Relaxed structures: BaSrSb4O12

In BaSrSb4O12, every Sb atom was replaced by P, As, Nb or Bi. Each began in the structure of BaSrSb4O12, and the atoms and the lattice relaxed within its symmetry.

BaSrSb4O12 (P2/m), relaxed in PBEsol (GPAW):
{"group": "P2/m", "cell": {"a": 5.305, "b": 9.192, "c": 5.583, "beta": 90.06}, "sites": [["Ba", "1a", 0, 0, 0], ["O", "2m", 0.3891, 0, 0.7017], ["O", "2n", 0.1249, 0.5, 0.2995], ["O", "4o", 0.1909, 0.193, 0.3025], ["O", "4o", 0.3102, 0.3117, 0.7039], ["Sb", "2k", 0, 0.3351, 0.5], ["Sb", "2l", 0.5, 0.1683, 0.5], ["Sr", "1e", 0.5, 0.5, 0]]}

BaSrBi4O12 (P2/m), held on the lattice of BaSrSb4O12, relaxed in PBEsol (GPAW):
{"group": "P2/m", "cell": {"a": 5.305, "b": 9.192, "c": 5.583, "beta": 90.06}, "sites": [["Ba", "1a", 0, 0, 0], ["Bi", "2k", 0, 0.3358, 0.5], ["Bi", "2l", 0.5, 0.169, 0.5], ["O", "2m", 0.3812, 0, 0.7185], ["O", "2n", 0.1399, 0.5, 0.2826], ["O", "4o", 0.1846, 0.1876, 0.2865], ["O", "4o", 0.3158, 0.3181, 0.7209], ["Sr", "1e", 0.5, 0.5, 0]]}
